Relaxed structures: Tb3Ga5O12

In Tb3Ga5O12, every Tb atom was replaced by Y or Nd. Each began in the structure of Tb3Ga5O12, and the atoms and the lattice relaxed within its symmetry.

Tb3Ga5O12 (Ia-3d), spin-polarized, relaxed in PBEsol:
{"group": "Ia-3d", "cell": {"a": 12.304}, "sites": [["Ga", "16a", 0, 0, 0], ["Ga", "24d", 0, 0.25, 0.375], ["O", "96h", 0.0276, 0.0555, 0.6497], ["Tb", "24c", 0, 0.25, 0.125]]}

Tb3Ga5O12 (Ia-3d), spin-polarized, relaxed in r2SCAN:
{"group": "Ia-3d", "cell": {"a": 12.333}, "sites": [["Ga", "16a", 0, 0, 0], ["Ga", "24d", 0, 0.25, 0.375], ["O", "96h", 0.0283, 0.0545, 0.6495], ["Tb", "24c", 0, 0.25, 0.125]]}

Tb3Ga5O12 (Ia-3d), spin-polarized, relaxed in HSE06:
{"group": "Ia-3d", "cell": {"a": 12.345}, "sites": [["Ga", "16a", 0, 0, 0], ["Ga", "24d", 0, 0.25, 0.375], ["O", "96h", 0.0281, 0.0539, 0.6498], ["Tb", "24c", 0, 0.25, 0.125]]}

Tb3Ga5O12 (Ia-3d), spin-polarized, relaxed in r2SCANh:
{"group": "Ia-3d", "cell": {"a": 12.31}, "sites": [["Ga", "16a", 0, 0, 0], ["Ga", "24d", 0, 0.25, 0.375], ["O", "96h", 0.0284, 0.054, 0.6495], ["Tb", "24c", 0, 0.25, 0.125]]}

Y3Ga5O12 (Ia-3d), relaxed in PBEsol:
{"group": "Ia-3d", "cell": {"a": 12.26}, "sites": [["Ga", "16a", 0, 0, 0], ["Ga", "24d", 0, 0.25, 0.375], ["O", "96h", 0.027, 0.0562, 0.6501], ["Y", "24c", 0, 0.25, 0.125]]}

Y3Ga5O12 (Ia-3d), relaxed in HSE06:
{"group": "Ia-3d", "cell": {"a": 12.277}, "sites": [["Ga", "16a", 0, 0, 0], ["Ga", "24d", 0, 0.25, 0.375], ["O", "96h", 0.0273, 0.055, 0.6502], ["Y", "24c", 0, 0.25, 0.125]]}

Y3Ga5O12 (Ia-3d), relaxed in r2SCANh:
{"group": "Ia-3d", "cell": {"a": 12.252}, "sites": [["Ga", "16a", 0, 0, 0], ["Ga", "24d", 0, 0.25, 0.375], ["O", "96h", 0.0277, 0.0551, 0.6499], ["Y", "24c", 0, 0.25, 0.125]]}
